Relaxed structures: Zr5Mo

In Zr5Mo, every Mo atom was replaced by V, Nb or W. Each began in the structure of Zr5Mo, and the atoms and the lattice relaxed within its symmetry.

Zr5Mo (C2/m), relaxed in BEEF-vdW (VASP):
{"group": "C2/m", "cell": {"a": 11.096, "b": 3.416, "c": 7.354, "beta": 109.87}, "sites": [["Mo", "2c", 0, 0, 0.5], ["Zr", "2a", 0, 0, 0], ["Zr", "4i", 0.1471, 0.5, 0.355], ["Zr", "4i", 0.1653, 0.5, 0.8095]]}

Zr5Mo (C2/m), relaxed in r2SCAN+SOC (our DFT code):
{"group": "C2/m", "cell": {"a": 11.099, "b": 3.414, "c": 7.365, "beta": 110.22}, "sites": [["Mo", "2c", 0, 0, 0.5], ["Zr", "2a", 0, 0, 0], ["Zr", "4i", 0.1454, 0.5, 0.3577], ["Zr", "4i", 0.1651, 0.5, 0.8081]]}

Zr5Mo (C2/m), relaxed in HISS (our DFT code):
{"group": "C2/m", "cell": {"a": 11.164, "b": 3.411, "c": 7.519, "beta": 111.18}, "sites": [["Mo", "2c", 0, 0, 0.5], ["Zr", "2a", 0, 0, 0], ["Zr", "4i", 0.1414, 0.5, 0.3629], ["Zr", "4i", 0.1651, 0.5, 0.8034]]}

Zr5Mo (C2/m), relaxed in LDA (SIESTA):
{"group": "C2/m", "cell": {"a": 10.843, "b": 3.34, "c": 7.13, "beta": 109.6}, "sites": [["Mo", "2c", 0, 0, 0.5], ["Zr", "2a", 0, 0, 0], ["Zr", "4i", 0.1494, 0.5, 0.3523], ["Zr", "4i", 0.1644, 0.5, 0.8106]]}

Zr5V (C2/m), unstable to distortion according to a learned potential, relaxed in PBEsol (our DFT code):
{"group": "C2/m", "cell": {"a": 10.86, "b": 3.377, "c": 7.107, "beta": 109.14}, "sites": [["V", "2c", 0, 0, 0.5], ["Zr", "2a", 0, 0, 0], ["Zr", "4i", 0.1469, 0.5, 0.3577], ["Zr", "4i", 0.1677, 0.5, 0.8116]]}

Zr5V (C2/m), unstable to distortion according to a learned potential, relaxed in HSE06 (our DFT code):
{"group": "C2/m", "cell": {"a": 11.096, "b": 3.443, "c": 7.233, "beta": 110.5}, "sites": [["V", "2c", 0, 0, 0.5], ["Zr", "2a", 0, 0, 0], ["Zr", "4i", 0.1432, 0.5, 0.3662], ["Zr", "4i", 0.1669, 0.5, 0.8073]]}

Zr5V (C2/m), unstable to distortion according to a learned potential, relaxed in HISS (our DFT code):
{"group": "C2/m", "cell": {"a": 10.991, "b": 3.502, "c": 7.379, "beta": 110.6}, "sites": [["V", "2c", 0, 0, 0.5], ["Zr", "2a", 0, 0, 0], ["Zr", "4i", 0.1389, 0.5, 0.3663], ["Zr", "4i", 0.1703, 0.5, 0.8125]]}

Zr5V (C2/m), unstable to distortion according to a learned potential, relaxed in LDA (SIESTA):
{"group": "C2/m", "cell": {"a": 10.766, "b": 3.353, "c": 7.01, "beta": 109.06}, "sites": [["V", "2c", 0, 0, 0.5], ["Zr", "2a", 0, 0, 0], ["Zr", "4i", 0.148, 0.5, 0.356], ["Zr", "4i", 0.167, 0.5, 0.8121]]}

Zr5Nb (C2/m), unstable to distortion according to a learned potential, relaxed in r2SCAN (our DFT code):
{"group": "C2/m", "cell": {"a": 11.094, "b": 3.535, "c": 7.215, "beta": 109.36}, "sites": [["Nb", "2c", 0, 0, 0.5], ["Zr", "2a", 0, 0, 0], ["Zr", "4i", 0.1506, 0.5, 0.354], ["Zr", "4i", 0.1686, 0.5, 0.8155]]}

Zr5Nb (C2/m), unstable to distortion according to a learned potential, relaxed in PBEsol (our DFT code):
{"group": "C2/m", "cell": {"a": 10.926, "b": 3.468, "c": 7.112, "beta": 109.25}, "sites": [["Nb", "2c", 0, 0, 0.5], ["Zr", "2a", 0, 0, 0], ["Zr", "4i", 0.153, 0.5, 0.3493], ["Zr", "4i", 0.1675, 0.5, 0.8167]]}

Zr5Nb (C2/m), unstable to distortion according to a learned potential, relaxed in HSE06 (our DFT code):
{"group": "C2/m", "cell": {"a": 11.124, "b": 3.543, "c": 7.228, "beta": 109.95}, "sites": [["Nb", "2c", 0, 0, 0.5], ["Zr", "2a", 0, 0, 0], ["Zr", "4i", 0.149, 0.5, 0.3585], ["Zr", "4i", 0.168, 0.5, 0.813]]}

Zr5Nb (C2/m), unstable to distortion according to a learned potential, relaxed in HISS (our DFT code):
{"group": "C2/m", "cell": {"a": 11.428, "b": 3.625, "c": 6.967, "beta": 109.45}, "sites": [["Nb", "2c", 0, 0, 0.5], ["Zr", "2a", 0, 0, 0], ["Zr", "4i", 0.1528, 0.5, 0.3639], ["Zr", "4i", 0.1679, 0.5, 0.8123]]}

Zr5Nb (C2/m), unstable to distortion according to a learned potential, relaxed in LDA (SIESTA):
{"group": "C2/m", "cell": {"a": 10.834, "b": 3.438, "c": 7.03, "beta": 109.19}, "sites": [["Nb", "2c", 0, 0, 0.5], ["Zr", "2a", 0, 0, 0], ["Zr", "4i", 0.154, 0.5, 0.3474], ["Zr", "4i", 0.1671, 0.5, 0.8178]]}

Zr5W (C2/m), relaxed in PBEsol (our DFT code):
{"group": "C2/m", "cell": {"a": 10.983, "b": 3.378, "c": 7.192, "beta": 109.92}, "sites": [["W", "2c", 0, 0, 0.5], ["Zr", "2a", 0, 0, 0], ["Zr", "4i", 0.1503, 0.5, 0.353], ["Zr", "4i", 0.1627, 0.5, 0.8084]]}

Zr5W (C2/m), relaxed in BEEF-vdW (VASP):
{"group": "C2/m", "cell": {"a": 11.133, "b": 3.434, "c": 7.316, "beta": 110.0}, "sites": [["W", "2c", 0, 0, 0.5], ["Zr", "2a", 0, 0, 0], ["Zr", "4i", 0.1495, 0.5, 0.3538], ["Zr", "4i", 0.1631, 0.5, 0.8081]]}

Zr5W (C2/m), relaxed in r2SCAN+SOC (our DFT code):
{"group": "C2/m", "cell": {"a": 11.14, "b": 3.431, "c": 7.325, "beta": 110.36}, "sites": [["W", "2c", 0, 0, 0.5], ["Zr", "2a", 0, 0, 0], ["Zr", "4i", 0.1478, 0.5, 0.3566], ["Zr", "4i", 0.163, 0.5, 0.8067]]}

Zr5W (C2/m), relaxed in HSE06 (our DFT code):
{"group": "C2/m", "cell": {"a": 11.162, "b": 3.42, "c": 7.412, "beta": 110.96}, "sites": [["W", "2c", 0, 0, 0.5], ["Zr", "2a", 0, 0, 0], ["Zr", "4i", 0.1451, 0.5, 0.3599], ["Zr", "4i", 0.1632, 0.5, 0.8043]]}

Zr5W (C2/m), relaxed in HISS (our DFT code):
{"group": "C2/m", "cell": {"a": 11.198, "b": 3.436, "c": 7.478, "beta": 111.27}, "sites": [["W", "2c", 0, 0, 0.5], ["Zr", "2a", 0, 0, 0], ["Zr", "4i", 0.1441, 0.5, 0.3613], ["Zr", "4i", 0.1625, 0.5, 0.8018]]}

Zr5W (C2/m), relaxed in LDA (SIESTA):
{"group": "C2/m", "cell": {"a": 10.881, "b": 3.354, "c": 7.1, "beta": 109.76}, "sites": [["W", "2c", 0, 0, 0.5], ["Zr", "2a", 0, 0, 0], ["Zr", "4i", 0.1512, 0.5, 0.3516], ["Zr", "4i", 0.1628, 0.5, 0.8097]]}
